Relaxed structures: LaLuV2O8

Biaxial strain was applied to LaLuV2O8 in the (100) plane. Positive strain is tensile. The atoms and the rest of the lattice relaxed, so that the only stress is the imposed one.

LaLuV2O8 (I-4m2), relaxed in r2SCAN (VASP):
{"group": "I-4m2", "cell": {"a": 7.251, "c": 6.389}, "sites": [["La", "2a", 0, 0, 0], ["Lu", "2c", 0, 0.5, 0.25], ["O", "8i", 0, 0.1878, 0.3357], ["O", "8i", 0, 0.3238, 0.928], ["V", "2b", 0, 0, 0.5], ["V", "2d", 0, 0.5, 0.75]]}

LaLuV2O8 (I-4m2), -0.8% biaxial strain in the (100) plane, relaxed in r2SCAN (VASP):
{"group": "Imm2", "cell": {"a": 7.193, "b": 7.284, "c": 6.338}, "sites": [["La", "2a", 0, 0, 0.9989], ["Lu", "2b", 0, 0.5, 0.2508], ["O", "4c", 0.1768, 0.5, 0.5716], ["O", "4c", 0.189, 0, 0.6641], ["O", "4d", 0, 0.1877, 0.3352], ["O", "4d", 0, 0.3239, 0.9291], ["V", "2a", 0, 0, 0.4987], ["V", "2b", 0, 0.5, 0.7516]]}

LaLuV2O8 (I-4m2), -0.8% biaxial strain in the (100) plane, relaxed in PBEsol (VASP):
{"group": "Imm2", "cell": {"a": 7.168, "b": 7.259, "c": 6.291}, "sites": [["La", "2a", 0, 0, 0.9988], ["Lu", "2b", 0, 0.5, 0.2512], ["O", "4c", 0.1773, 0.5, 0.5706], ["O", "4c", 0.1894, 0, 0.6651], ["O", "4d", 0, 0.188, 0.3339], ["O", "4d", 0, 0.3232, 0.9303], ["V", "2a", 0, 0, 0.4986], ["V", "2b", 0, 0.5, 0.7517]]}

LaLuV2O8 (I-4m2), -1.6% biaxial strain in the (100) plane, relaxed in r2SCAN (VASP):
{"group": "Imm2", "cell": {"a": 7.135, "b": 7.317, "c": 6.287}, "sites": [["La", "2a", 0, 0, 0.9976], ["Lu", "2b", 0, 0.5, 0.2521], ["O", "4c", 0.1774, 0.5, 0.5714], ["O", "4c", 0.1901, 0, 0.6637], ["O", "4d", 0, 0.1877, 0.3345], ["O", "4d", 0, 0.3238, 0.9302], ["V", "2a", 0, 0, 0.4972], ["V", "2b", 0, 0.5, 0.7533]]}

LaLuV2O8 (I-4m2), -1.6% biaxial strain in the (100) plane, relaxed in PBEsol (VASP):
{"group": "Imm2", "cell": {"a": 7.11, "b": 7.293, "c": 6.24}, "sites": [["La", "2a", 0, 0, 0.9974], ["Lu", "2b", 0, 0.5, 0.2524], ["O", "4c", 0.1779, 0.5, 0.5705], ["O", "4c", 0.1905, 0, 0.6646], ["O", "4d", 0, 0.188, 0.3333], ["O", "4d", 0, 0.3232, 0.9314], ["V", "2a", 0, 0, 0.497], ["V", "2b", 0, 0.5, 0.7536]]}

LaLuV2O8 (I-4m2), -2.4% biaxial strain in the (100) plane, relaxed in r2SCAN (VASP):
{"group": "Imm2", "cell": {"a": 7.077, "b": 7.351, "c": 6.236}, "sites": [["La", "2a", 0, 0, 0.9962], ["Lu", "2b", 0, 0.5, 0.2535], ["O", "4c", 0.178, 0.5, 0.5716], ["O", "4c", 0.1912, 0, 0.663], ["O", "4d", 0, 0.1877, 0.3338], ["O", "4d", 0, 0.3238, 0.9314], ["V", "2a", 0, 0, 0.4954], ["V", "2b", 0, 0.5, 0.7554]]}

LaLuV2O8 (I-4m2), -2.4% biaxial strain in the (100) plane, relaxed in PBEsol (VASP):
{"group": "Imm2", "cell": {"a": 7.053, "b": 7.327, "c": 6.189}, "sites": [["La", "2a", 0, 0, 0.996], ["Lu", "2b", 0, 0.5, 0.2538], ["O", "4c", 0.1785, 0.5, 0.5707], ["O", "4c", 0.1917, 0, 0.6639], ["O", "4d", 0, 0.1881, 0.3325], ["O", "4d", 0, 0.3231, 0.9326], ["V", "2a", 0, 0, 0.4951], ["V", "2b", 0, 0.5, 0.7557]]}

LaLuV2O8 (I-4m2), -2.4% biaxial strain in the (100) plane, other dimensions held, relaxed in r2SCAN (VASP):
{"group": "Imm2", "cell": {"a": 7.077, "b": 7.251, "c": 6.236}, "sites": [["La", "2a", 0, 0, 0.9973], ["Lu", "2b", 0, 0.5, 0.2524], ["O", "4c", 0.1782, 0.5, 0.5711], ["O", "4c", 0.1914, 0, 0.6634], ["O", "4d", 0, 0.1894, 0.3344], ["O", "4d", 0, 0.3228, 0.931], ["V", "2a", 0, 0, 0.4968], ["V", "2b", 0, 0.5, 0.7536]]}

LaLuV2O8 (I-4m2), -2.4% biaxial strain in the (100) plane, other dimensions held, relaxed in PBEsol (VASP):
{"group": "Imm2", "cell": {"a": 7.053, "b": 7.226, "c": 6.189}, "sites": [["La", "2a", 0, 0, 0.9972], ["Lu", "2b", 0, 0.5, 0.2527], ["O", "4c", 0.1787, 0.5, 0.5701], ["O", "4c", 0.1918, 0, 0.6643], ["O", "4d", 0, 0.1898, 0.3332], ["O", "4d", 0, 0.3221, 0.9323], ["V", "2a", 0, 0, 0.4966], ["V", "2b", 0, 0.5, 0.7539]]}
